Crystal record: Pb8S3O2SeTe2 (Pmm2)

This crystal was modelled from Cd8S5SeTe2 (Pmm2; itself made from CdS by substitution) by replacing 40% of the S by O in an ordered pattern, then replacing Cd by Pb.

Method
We optimised the atoms and lattice with plane-wave PBEsol in VASP, keeping the symmetry.

Computing times, on virtual CPUs of a shared Intel Xeon server
Method | k-points | One run
PBEsol (VASP) | 6×3×2 | not given
TM (VASP) | 6×3×2 | not given
r2SCAN (GPAW) | 6×3×2 | 17 min on 8 CPUs
One run is the wall time to compute the 16-atom cell from scratch, at fixed geometry with those k-points, plus any analysis of its bands, orbitals and charges, which differs between methods.

The cell's proportions changed by 82% as it relaxed. A machine-learned potential finds that this structure, once disturbed, distorts and gains at least 7 meV per atom. The formation energy's elemental references include the S8 molecule. Optical values are for the mean permittivity over polarisations, from direct transitions, broadened by 0.1 eV or more, and lack excitons, local fields and phonons. They have a k-mesh of their own (8×4×4), which can leave them a few per cent off. Free electrons have Gaussian fillings of 0.2 eV here, and an assumed damping of 0.1 eV. In tests on known metals, the reflectance of orange or red light was typically 5 points off, but up to 30 in coloured ones such as copper and gold. In tests on known crystals, the index and extinction at 193 nm were typically 0.1 off, and at times 0.6.

Structure
The crystal is orthorhombic (Pmm2). Its primitive cell in fractional coordinates:
a, b, c = 4.137, 11.719, 8.9 Å; α, β, γ = 90°, 90°, 90°
S 0 0.2473 0.5764
S 0.5 0.5 0.7958
S 0 0.7527 0.5764
O 0.5 0 0.8482
O 0.5 0.5 0.391
Se 0.5 0 0.304
Pb 0 0 0.9995
Pb 0.5 0.2942 0.3454
Pb 0 0 0.5184
Pb 0 0.5 0.5439
Pb 0.5 0.2103 0.7991
Pb 0.5 0.7897 0.7991
Pb 0 0.5 0.9923
Pb 0.5 0.7058 0.3454
Te 0 0.2517 0.0825
Te 0 0.7483 0.0825

Properties
Property | PBEsol
Formation energy (eV/atom) | −0.510
Volume per atom (Å³) | 26.97
Reflectance at 589 nm (%) | 48.6
Refractive index at 589 nm | 4.58
Extinction coefficient at 193 nm | 1.83

It has no band gap in PBEsol. r2SCAN in the program VASP has no result, as its relaxation didn't settle in 14 steps. The machine-learned potential SevenNet-l3i5 has no result, as it relaxes the crystal to another structure.